Relaxed structures: InSnSb

A uniaxial stress strained InSnSb along [0001]. Positive strain is tensile. The atoms and the rest of the lattice relaxed, so that the only stress is the imposed one.

InSnSb (P3m1), relaxed in rev-vdW-DF2 (VASP):
{"group": "P3m1", "cell": {"a": 4.362, "c": 5.44}, "sites": [["In", "1a", 0, 0, 0.9987], ["Sb", "1c", "2/3", "1/3", 0.3383], ["Sn", "1b", "1/3", "2/3", 0.6364]]}

InSnSb (P3m1), relaxed in OFR2 (VASP):
{"group": "P3m1", "cell": {"a": 4.282, "c": 5.372}, "sites": [["In", "1a", 0, 0, 0.9982], ["Sb", "1c", "2/3", "1/3", 0.3354], ["Sn", "1b", "1/3", "2/3", 0.6397]]}

InSnSb (P3m1), relaxed in LAK (VASP):
{"group": "P3m1", "cell": {"a": 4.502, "c": 5.779}, "sites": [["In", "1a", 0, 0, 0.0115], ["Sb", "1c", "2/3", "1/3", 0.3463], ["Sn", "1b", "1/3", "2/3", 0.6155]]}

InSnSb (P3m1), relaxed in HSEsol+SOC (our DFT code):
{"group": "P3m1", "cell": {"a": 4.234, "c": 5.45}, "sites": [["In", "1a", 0, 0, 0.9992], ["Sb", "1c", "2/3", "1/3", 0.3369], ["Sn", "1b", "1/3", "2/3", 0.6372]]}

InSnSb (P3m1), relaxed in LDA (SIESTA):
{"group": "P3m1", "cell": {"a": 4.267, "c": 5.298}, "sites": [["In", "1a", 0, 0, 0.9972], ["Sb", "1c", "2/3", "1/3", 0.3321], ["Sn", "1b", "1/3", "2/3", 0.644]]}

InSnSb (P3m1), -1.5% uniaxial strain along [0001], relaxed in r2SCAN (our DFT code):
{"group": "P3m1", "cell": {"a": 4.357, "c": 5.362}, "sites": [["In", "1a", 0, 0, 0.9993], ["Sb", "1c", "2/3", "1/3", 0.3375], ["Sn", "1b", "1/3", "2/3", 0.6365]]}

InSnSb (P3m1), -1.5% uniaxial strain along [0001], relaxed in PBEsol (our DFT code):
{"group": "P3m1", "cell": {"a": 4.315, "c": 5.273}, "sites": [["In", "1a", 0, 0, 0.998], ["Sb", "1c", "2/3", "1/3", 0.3333], ["Sn", "1b", "1/3", "2/3", 0.642]]}

InSnSb (P3m1), -1.5% uniaxial strain along [0001], relaxed in rev-vdW-DF2 (VASP):
{"group": "P3m1", "cell": {"a": 4.387, "c": 5.359}, "sites": [["In", "1a", 0, 0, 0.9986], ["Sb", "1c", "2/3", "1/3", 0.3374], ["Sn", "1b", "1/3", "2/3", 0.6373]]}

InSnSb (P3m1), -1.5% uniaxial strain along [0001], relaxed in OFR2 (VASP):
{"group": "P3m1", "cell": {"a": 4.308, "c": 5.291}, "sites": [["In", "1a", 0, 0, 0.9979], ["Sb", "1c", "2/3", "1/3", 0.3347], ["Sn", "1b", "1/3", "2/3", 0.6407]]}

InSnSb (P3m1), -1.5% uniaxial strain along [0001], relaxed in LAK (VASP):
{"group": "P3m1", "cell": {"a": 4.508, "c": 5.691}, "sites": [["In", "1a", 0, 0, 0.0085], ["Sb", "1c", "2/3", "1/3", 0.3459], ["Sn", "1b", "1/3", "2/3", 0.6188]]}

InSnSb (P3m1), -1.5% uniaxial strain along [0001], relaxed in HSE06 (our DFT code):
{"group": "P3m1", "cell": {"a": 4.31, "c": 5.464}, "sites": [["In", "1a", 0, 0, 0.0003], ["Sb", "1c", "2/3", "1/3", 0.3393], ["Sn", "1b", "1/3", "2/3", 0.6337]]}

InSnSb (P3m1), -1.5% uniaxial strain along [0001], relaxed in HSEsol+SOC (our DFT code):
{"group": "P3m1", "cell": {"a": 4.257, "c": 5.367}, "sites": [["In", "1a", 0, 0, 0.999], ["Sb", "1c", "2/3", "1/3", 0.3356], ["Sn", "1b", "1/3", "2/3", 0.6386]]}

InSnSb (P3m1), -1.5% uniaxial strain along [0001], relaxed in LDA (SIESTA):
{"group": "P3m1", "cell": {"a": 4.29, "c": 5.218}, "sites": [["In", "1a", 0, 0, 0.9969], ["Sb", "1c", "2/3", "1/3", 0.3311], ["Sn", "1b", "1/3", "2/3", 0.6453]]}

InSnSb (P3m1), -0.75% uniaxial strain along [0001], relaxed in r2SCAN (our DFT code):
{"group": "P3m1", "cell": {"a": 4.346, "c": 5.402}, "sites": [["In", "1a", 0, 0, 0.9995], ["Sb", "1c", "2/3", "1/3", 0.338], ["Sn", "1b", "1/3", "2/3", 0.6358]]}

InSnSb (P3m1), -0.75% uniaxial strain along [0001], relaxed in PBEsol (our DFT code):
{"group": "P3m1", "cell": {"a": 4.303, "c": 5.313}, "sites": [["In", "1a", 0, 0, 0.9982], ["Sb", "1c", "2/3", "1/3", 0.3338], ["Sn", "1b", "1/3", "2/3", 0.6414]]}

InSnSb (P3m1), -0.75% uniaxial strain along [0001], relaxed in rev-vdW-DF2 (VASP):
{"group": "P3m1", "cell": {"a": 4.374, "c": 5.399}, "sites": [["In", "1a", 0, 0, 0.9986], ["Sb", "1c", "2/3", "1/3", 0.3378], ["Sn", "1b", "1/3", "2/3", 0.6369]]}

InSnSb (P3m1), -0.75% uniaxial strain along [0001], relaxed in OFR2 (VASP):
{"group": "P3m1", "cell": {"a": 4.294, "c": 5.331}, "sites": [["In", "1a", 0, 0, 0.9981], ["Sb", "1c", "2/3", "1/3", 0.3351], ["Sn", "1b", "1/3", "2/3", 0.6401]]}

InSnSb (P3m1), -0.75% uniaxial strain along [0001], relaxed in LAK (VASP):
{"group": "P3m1", "cell": {"a": 4.505, "c": 5.734}, "sites": [["In", "1a", 0, 0, 0.0096], ["Sb", "1c", "2/3", "1/3", 0.3464], ["Sn", "1b", "1/3", "2/3", 0.6173]]}

InSnSb (P3m1), -0.75% uniaxial strain along [0001], relaxed in HSE06 (our DFT code):
{"group": "P3m1", "cell": {"a": 4.3, "c": 5.505}, "sites": [["In", "1a", 0, 0, 0.0004], ["Sb", "1c", "2/3", "1/3", 0.3402], ["Sn", "1b", "1/3", "2/3", 0.6328]]}

InSnSb (P3m1), -0.75% uniaxial strain along [0001], relaxed in HSEsol+SOC (our DFT code):
{"group": "P3m1", "cell": {"a": 4.245, "c": 5.408}, "sites": [["In", "1a", 0, 0, 0.9991], ["Sb", "1c", "2/3", "1/3", 0.3363], ["Sn", "1b", "1/3", "2/3", 0.638]]}

InSnSb (P3m1), -0.75% uniaxial strain along [0001], relaxed in LDA (SIESTA):
{"group": "P3m1", "cell": {"a": 4.279, "c": 5.258}, "sites": [["In", "1a", 0, 0, 0.9971], ["Sb", "1c", "2/3", "1/3", 0.3316], ["Sn", "1b", "1/3", "2/3", 0.6446]]}

InSnSb (P3m1), +0.75% uniaxial strain along [0001], relaxed in r2SCAN (our DFT code):
{"group": "P3m1", "cell": {"a": 4.326, "c": 5.484}, "sites": [["In", "1a", 0, 0, 0.9997], ["Sb", "1c", "2/3", "1/3", 0.339], ["Sn", "1b", "1/3", "2/3", 0.6345]]}

InSnSb (P3m1), +0.75% uniaxial strain along [0001], relaxed in PBEsol (our DFT code):
{"group": "P3m1", "cell": {"a": 4.278, "c": 5.393}, "sites": [["In", "1a", 0, 0, 0.9984], ["Sb", "1c", "2/3", "1/3", 0.3345], ["Sn", "1b", "1/3", "2/3", 0.6404]]}

InSnSb (P3m1), +0.75% uniaxial strain along [0001], relaxed in rev-vdW-DF2 (VASP):
{"group": "P3m1", "cell": {"a": 4.35, "c": 5.481}, "sites": [["In", "1a", 0, 0, 0.9987], ["Sb", "1c", "2/3", "1/3", 0.3388], ["Sn", "1b", "1/3", "2/3", 0.6358]]}

InSnSb (P3m1), +0.75% uniaxial strain along [0001], relaxed in OFR2 (VASP):
{"group": "P3m1", "cell": {"a": 4.269, "c": 5.412}, "sites": [["In", "1a", 0, 0, 0.9983], ["Sb", "1c", "2/3", "1/3", 0.3357], ["Sn", "1b", "1/3", "2/3", 0.6393]]}

InSnSb (P3m1), +0.75% uniaxial strain along [0001], relaxed in LAK (VASP):
{"group": "P3m1", "cell": {"a": 4.498, "c": 5.821}, "sites": [["In", "1a", 0, 0, 0.0129], ["Sb", "1c", "2/3", "1/3", 0.3465], ["Sn", "1b", "1/3", "2/3", 0.6139]]}

InSnSb (P3m1), +0.75% uniaxial strain along [0001], relaxed in HSE06 (our DFT code):
{"group": "P3m1", "cell": {"a": 4.283, "c": 5.589}, "sites": [["In", "1a", 0, 0, 0.0005], ["Sb", "1c", "2/3", "1/3", 0.3418], ["Sn", "1b", "1/3", "2/3", 0.6309]]}

InSnSb (P3m1), +0.75% uniaxial strain along [0001], relaxed in HSEsol+SOC (our DFT code):
{"group": "P3m1", "cell": {"a": 4.223, "c": 5.489}, "sites": [["In", "1a", 0, 0, 0.9993], ["Sb", "1c", "2/3", "1/3", 0.3374], ["Sn", "1b", "1/3", "2/3", 0.6366]]}

InSnSb (P3m1), +0.75% uniaxial strain along [0001], relaxed in LDA (SIESTA):
{"group": "P3m1", "cell": {"a": 4.253, "c": 5.337}, "sites": [["In", "1a", 0, 0, 0.9974], ["Sb", "1c", "2/3", "1/3", 0.3324], ["Sn", "1b", "1/3", "2/3", 0.6436]]}

InSnSb (P3m1), +1.5% uniaxial strain along [0001], relaxed in r2SCAN (our DFT code):
{"group": "P3m1", "cell": {"a": 4.315, "c": 5.525}, "sites": [["In", "1a", 0, 0, 0.9998], ["Sb", "1c", "2/3", "1/3", 0.3395], ["Sn", "1b", "1/3", "2/3", 0.634]]}

InSnSb (P3m1), +1.5% uniaxial strain along [0001], relaxed in PBEsol (our DFT code):
{"group": "P3m1", "cell": {"a": 4.263, "c": 5.434}, "sites": [["In", "1a", 0, 0, 0.9984], ["Sb", "1c", "2/3", "1/3", 0.3347], ["Sn", "1b", "1/3", "2/3", 0.6402]]}

InSnSb (P3m1), +1.5% uniaxial strain along [0001], relaxed in rev-vdW-DF2 (VASP):
{"group": "P3m1", "cell": {"a": 4.338, "c": 5.522}, "sites": [["In", "1a", 0, 0, 0.9987], ["Sb", "1c", "2/3", "1/3", 0.3392], ["Sn", "1b", "1/3", "2/3", 0.6354]]}

InSnSb (P3m1), +1.5% uniaxial strain along [0001], relaxed in OFR2 (VASP):
{"group": "P3m1", "cell": {"a": 4.257, "c": 5.452}, "sites": [["In", "1a", 0, 0, 0.9984], ["Sb", "1c", "2/3", "1/3", 0.336], ["Sn", "1b", "1/3", "2/3", 0.6389]]}

InSnSb (P3m1), +1.5% uniaxial strain along [0001], relaxed in LAK (VASP):
{"group": "P3m1", "cell": {"a": 4.494, "c": 5.864}, "sites": [["In", "1a", 0, 0, 0.0136], ["Sb", "1c", "2/3", "1/3", 0.3472], ["Sn", "1b", "1/3", "2/3", 0.6126]]}

InSnSb (P3m1), +1.5% uniaxial strain along [0001], relaxed in HSE06 (our DFT code):
{"group": "P3m1", "cell": {"a": 4.275, "c": 5.63}, "sites": [["In", "1a", 0, 0, 0.0006], ["Sb", "1c", "2/3", "1/3", 0.3426], ["Sn", "1b", "1/3", "2/3", 0.6301]]}

InSnSb (P3m1), +1.5% uniaxial strain along [0001], relaxed in HSEsol+SOC (our DFT code):
{"group": "P3m1", "cell": {"a": 4.211, "c": 5.53}, "sites": [["In", "1a", 0, 0, 0.9994], ["Sb", "1c", "2/3", "1/3", 0.338], ["Sn", "1b", "1/3", "2/3", 0.6359]]}

InSnSb (P3m1), +1.5% uniaxial strain along [0001], relaxed in LDA (SIESTA):
{"group": "P3m1", "cell": {"a": 4.239, "c": 5.377}, "sites": [["In", "1a", 0, 0, 0.9974], ["Sb", "1c", "2/3", "1/3", 0.3326], ["Sn", "1b", "1/3", "2/3", 0.6433]]}

InSnSb (P3m1), +1.5% uniaxial strain along [0001], other dimensions held, relaxed in r2SCAN (our DFT code):
{"group": "P3m1", "cell": {"a": 4.337, "c": 5.525}, "sites": [["In", "1a", 0, 0, 0.0001], ["Sb", "1c", "2/3", "1/3", 0.3403], ["Sn", "1b", "1/3", "2/3", 0.6328]]}

InSnSb (P3m1), +1.5% uniaxial strain along [0001], other dimensions held, relaxed in PBEsol (our DFT code):
{"group": "P3m1", "cell": {"a": 4.292, "c": 5.434}, "sites": [["In", "1a", 0, 0, 0.9989], ["Sb", "1c", "2/3", "1/3", 0.3359], ["Sn", "1b", "1/3", "2/3", 0.6385]]}

InSnSb (P3m1), +1.5% uniaxial strain along [0001], other dimensions held, relaxed in rev-vdW-DF2 (VASP):
{"group": "P3m1", "cell": {"a": 4.362, "c": 5.522}, "sites": [["In", "1a", 0, 0, 0.9992], ["Sb", "1c", "2/3", "1/3", 0.3401], ["Sn", "1b", "1/3", "2/3", 0.634]]}

InSnSb (P3m1), +1.5% uniaxial strain along [0001], other dimensions held, relaxed in OFR2 (VASP):
{"group": "P3m1", "cell": {"a": 4.281, "c": 5.452}, "sites": [["In", "1a", 0, 0, 0.9987], ["Sb", "1c", "2/3", "1/3", 0.337], ["Sn", "1b", "1/3", "2/3", 0.6376]]}

InSnSb (P3m1), +1.5% uniaxial strain along [0001], other dimensions held, relaxed in LAK (VASP):
{"group": "P3m1", "cell": {"a": 4.502, "c": 5.864}, "sites": [["In", "1a", 0, 0, 0.0138], ["Sb", "1c", "2/3", "1/3", 0.3473], ["Sn", "1b", "1/3", "2/3", 0.6122]]}

InSnSb (P3m1), +1.5% uniaxial strain along [0001], other dimensions held, relaxed in HSE06 (our DFT code):
{"group": "P3m1", "cell": {"a": 4.29, "c": 5.63}, "sites": [["In", "1a", 0, 0, 0.0009], ["Sb", "1c", "2/3", "1/3", 0.3431], ["Sn", "1b", "1/3", "2/3", 0.6294]]}

InSnSb (P3m1), +1.5% uniaxial strain along [0001], other dimensions held, relaxed in HSEsol+SOC (our DFT code):
{"group": "P3m1", "cell": {"a": 4.234, "c": 5.53}, "sites": [["In", "1a", 0, 0, 0.9997], ["Sb", "1c", "2/3", "1/3", 0.3388], ["Sn", "1b", "1/3", "2/3", 0.6348]]}

InSnSb (P3m1), +1.5% uniaxial strain along [0001], other dimensions held, relaxed in LDA (SIESTA):
{"group": "P3m1", "cell": {"a": 4.267, "c": 5.377}, "sites": [["In", "1a", 0, 0, 0.9979], ["Sb", "1c", "2/3", "1/3", 0.3337], ["Sn", "1b", "1/3", "2/3", 0.6417]]}
